Hexagonal BaSr3Mn4O12 from first principles

The starting structure is Materials Project mp-1227712.

VASP relaxed the atoms and the lattice in PBE+U, with PBE PAW potentials (O, Mn_pv, Sr_sv, Ba_sv_GW), a 520 eV cutoff, Gaussian smearing of 0.05 eV, U = 3.9 eV on Mn d and 5×5×3 k-points along the computed cell's own vectors. r2SCAN was run once at that geometry, with no U, from the same starting spins. The spins are collinear and spin–orbit coupling is left out, so no moment has an orbital part. An atom's moment is the part within a sphere round it, so the atoms' moments needn't add up to the cell's. In a test, such moments on V to Ni lay typically 0.2 to 0.4 μB from measured ordered moments. In a test, a search of spin orders like the one below ended with antiparallel spins for three in four known antiferromagnets, and with parallel ones for seven in eight ferromagnets.

Computing times, on virtual CPUs of a shared Intel Xeon server
Method | k-points | Work | Runs | Total CPU time
PBE+U (VASP) | 5×5×3 | 1 cell of 20 atoms, relaxed | 6 | 62 min
r2SCAN (VASP) | 5×5×3 | 1 cell of 20 atoms, fixed geometry | 1 | 32 min
A total includes any relaxation, mostly from another method's geometry, and further runs for band edges, spin states, other properties or references, whose cells and meshes can differ.

A machine-learned potential finds that the relaxed structure, once disturbed, distorts and gains about 5 meV per atom or more. The PBE+U formation energy is against the pure elements, each relaxed by the same method but with no U on Mn. It includes the fitted corrections of Wang et al. (2021) that the Materials Project uses: −0.687 eV for each O and −1.668 eV for each Mn. In a test on known compounds, such values lay typically 0.05 eV per atom from measured enthalpies, and over 0.18 in one case of ten. It doesn't show whether the crystal is stable against other compounds.

Net spin moment of the 20-atom cell: PBE+U gives 0.00 μB, r2SCAN gives 0.00 μB
Formation energy: PBE+U gives −2.492 eV/atom
Volume: PBE+U gives 12.44 Å³ per atom

In PBE+U the state given has antiparallel spins that cancel, and a gap at the computed k-points. Its spins started with sizes of 5 μB on Mn. The crystal was first relaxed from a start with parallel spins, and two other patterns of signs were then tried at that geometry. The lower lay 42 meV per atom of Mn below the first state, so it was relaxed in its turn and is the one given. The first had parallel spins, with a net moment of 12.00 μB for this cell. An order that wasn't tried may lie lower. The relaxation kept the symmetry of the atoms and their starting spins. Any distortions of under 0.02 Å were then averaged out.

The crystal is hexagonal (P-6m2). Its 20-atom cell in JSON:
{"lattice_angstrom": [[5.5666, 0.0, 0.0], [-2.7833, 4.8209, 0.0], [0.0, 0.0, 9.2746]], "species": ["O", "O", "O", "O", "O", "O", "O", "O", "O", "O", "O", "O", "Mn", "Mn", "Mn", "Mn", "Sr", "Sr", "Sr", "Ba"], "fractional": [[0.6324, 0.8162, 0.5], [0.1838, 0.8162, 0.5], [0.1838, 0.3676, 0.5], [0.3633, 0.1816, 0.0], [0.8184, 0.1816, 0.0], [0.8184, 0.6367, 0.0], [0.0033, 0.5016, 0.7545], [0.4984, 0.5016, 0.7545], [0.4984, 0.9967, 0.7545], [0.0033, 0.5016, 0.2455], [0.4984, 0.5016, 0.2455], [0.4984, 0.9967, 0.2455], [0.6667, 0.3333, 0.1367], [0.3333, 0.6667, 0.3624], [0.3333, 0.6667, 0.6376], [0.6667, 0.3333, 0.8633], [0.3333, 0.6667, 0.0], [0.0, 0.0, 0.7629], [0.0, 0.0, 0.2371], [0.6667, 0.3333, 0.5]]}

Spin moments in μB, in the same order of atoms:
PBE+U: 0.00 0.00 0.00 0.00 0.00 0.00 0.00 0.00 0.00 0.00 0.00 0.00 2.98 −3.00 3.00 −2.98 0.00 0.00 0.00 0.00
r2SCAN: 0.00 0.00 0.00 0.00 0.00 0.00 0.00 0.00 0.00 0.00 0.00 0.00 2.75 −2.76 2.76 −2.75 0.00 0.00 0.00 0.00